Relaxed structures: Zn3WN4

In Zn3WN4, a fraction x of the W atoms was replaced by Te. Every composition used one cell of 16 atoms with 2 of these sites, and the atoms and the lattice relaxed.

Zn3WN4 (Pmn21), relaxed in PBEsol (VASP):
{"group": "Pmn2_1", "cell": {"a": 6.496, "b": 5.62, "c": 5.306}, "sites": [["N", "2a", 0, 0.355, 0.1122], ["N", "2a", 0, 0.6707, 0.5809], ["N", "4b", 0.2379, 0.8273, 0.1128], ["W", "2a", 0, 0.67, 0.2292], ["Zn", "2a", 0, 0.3328, 0.7299], ["Zn", "4b", 0.2487, 0.1676, 0.2308]]}
